TaHfC2 (P-3m1)

TaHfC2 was modelled from TaNbC2 (P-3m1; itself made from TaN by substitution) by replacing Nb by Hf.

The DFT code relaxed the cell in PBEsol, with the DFT code's soft PAW datasets, plane waves to 420 eV, Gaussian smearing of 0.1 eV. A copy was also relaxed with the machine-learned potential SevenNet-0.

Computing times, on virtual CPUs of a shared Intel Xeon (Granite Rapids) server
Method | k-points | One run
PBEsol | 14×14×7 | 22 s on 1 CPU
r2SCAN | 14×14×7 | 67 s on 1 CPU
SevenNet-0 | n/a | under 1 s on 1 CPU
One run is the wall time to compute the 4-atom cell from scratch, at fixed geometry with those k-points, plus any analysis of its bands, orbitals and charges, which differs between methods.

The formation energy's elemental references include diamond-cubic C. The plasma energy is the unscreened one, from the bands' slopes on the Fermi surface, which was sampled on a fine grid of its own, and not on the k-mesh. It is not the plasmon's energy, which is shifted by transitions between bands. Among metals that have been measured, Drude fits to optical data mostly come within 10% of such values for simple and noble metals. They are up to about 40% lower for transition metals and their compounds, and lower still for strongly correlated ones. The mean over directions is a root mean square. Spin-orbit coupling can matter with Hf and Ta: in tests on metals with 5d elements, it lowered the plasma energy by 5% typically and 17% at most. The resistivity is only the part that phonons cause in a perfect, ordered crystal, by the Boltzmann equation with harmonic phonons and no thermal expansion. In tests, half of 39 compounds measured 1.2 to 2 times PBEsol's, in part from their defects. A third measured more, carbides often several times as much, and a few somewhat less. Spin-orbit coupling is left out, and can matter with Hf or Ta: in tests with Ta, W, Re, Ir and Pt, leaving it out put the resistivity 4 to 36% low. The mean over directions is the inverse of the mean conductivity, and is near a polycrystal's value.

data_TaHfC2
_symmetry_space_group_name_H-M 'P-3m1'
_symmetry_Int_Tables_number 164
_cell_length_a 3.174
_cell_length_b 3.174
_cell_length_c 5.586
_cell_angle_alpha 90
_cell_angle_beta 90
_cell_angle_gamma 120
loop_
_atom_site_label
_atom_site_fract_x
_atom_site_fract_y
_atom_site_fract_z
C1 0.3333 0.6667 0.2614
Hf1 0 0 0
Ta1 0 0 0.5

At 0 K, PBEsol finds no imaginary vibration in a supercell of 72 atoms.

Property | PBEsol | SevenNet-0
Formation energy (eV/atom) | −0.398 | −0.492
Volume per atom (Å³) | 12.19 | 12.31
Resistivity from phonons at 300 K (mean over directions), in μΩ cm | 33.3 | n/a
Drude plasma energy (mean over directions), in eV | 5.00 | n/a

It has no band gap in PBEsol, and the states at the Fermi level are mainly Ta d, C p and Hf d.

A sample of this composition has been made, with a cell that fits Fm-3m (Deadmore, 1966).